Cubic LiYbRhSb from first principles

This crystal was built from LiScRhSb (F-43m) by replacing Sc by Yb.

Method
Our DFT code relaxed the cell in r2SCAN, with our DFT code's soft PAW datasets, plane waves to 500 eV, Gaussian smearing of 0.1 eV. A copy was also relaxed with the hybrid HSE06 (VASP) and PBEsol (our DFT code).

Computing times, on virtual CPUs of a shared AMD EPYC server
Method | k-points | One run
r2SCAN (our DFT code) | 9×9×9 | 2.1 min on 1 CPU
PBEsol (our DFT code) | 9×9×9 | 63 s on 1 CPU
r2SCAN+rVV10 (VASP) | 9×9×9 | not given
r2SCAN+SOC (VASP) | 9×9×9 | not given
HSE06 (VASP) | 8×8×8 | not given
One run is the wall time to compute the 4-atom cell from scratch, at fixed geometry with those k-points, plus any analysis of its bands, orbitals and charges, which differs between methods. HSE06 (VASP) takes its exact exchange from every second k-point along each axis.

HSE06: The 4f electrons are frozen in the core as in Yb2+, so there are no 4f levels or moments. HSE06 (VASP): With the Yb_2 pseudopotential, volumes can be far from those in all-electron runs with the same functional: YbO's is 5% smaller and YbF2's over 10% smaller, while YbS's is 4% larger. HSE06 tends to make a metal's bands too wide and its moments too large, so a GGA is often nearer to measurement. The density of states is a broadened average over interpolated bands, and can be 20% or more from the value at the Fermi level itself. The spins were started parallel, and another order may lie lower.

Properties
Property | r2SCAN | HSE06 | PBEsol
Formation energy (eV/atom) | −0.763 | n/a | −0.691
Spin moment per atom (μB) | 0.12 | 0.00 | 0.09
Volume per atom (Å³) | 18.05 | 17.69 | 17.61
Density of states at E_F (states/eV per atom) | 2.10 | 0.46 | 2.96

It has no band gap in r2SCAN, and the states at the Fermi level are mainly Yb f. It has none in HSE06 either. All-electron LDA in the program FLEUR disagrees on the density of states at E_F, giving 4.23 states/eV per atom. The hybrid HSE06 in our DFT code has no result, as its electronic state failed the program's own checks. The hybrid HISS in our DFT code has no result, as its electronic state failed the program's own checks.

Stability
At 0 K, the machine-learned potential SevenNet-0 finds no imaginary vibration in a supercell of 32 atoms.

Structure
The crystal is cubic (F-43m). Its primitive cell in POSCAR format:
LiYbRhSb
1.0
0 3.3051 3.3051
3.3051 0 3.3051
3.3051 3.3051 0
Li Yb Rh Sb
1 1 1 1
Direct
0 0 0
0.75 0.75 0.75
0.5 0.5 0.5
0.25 0.25 0.25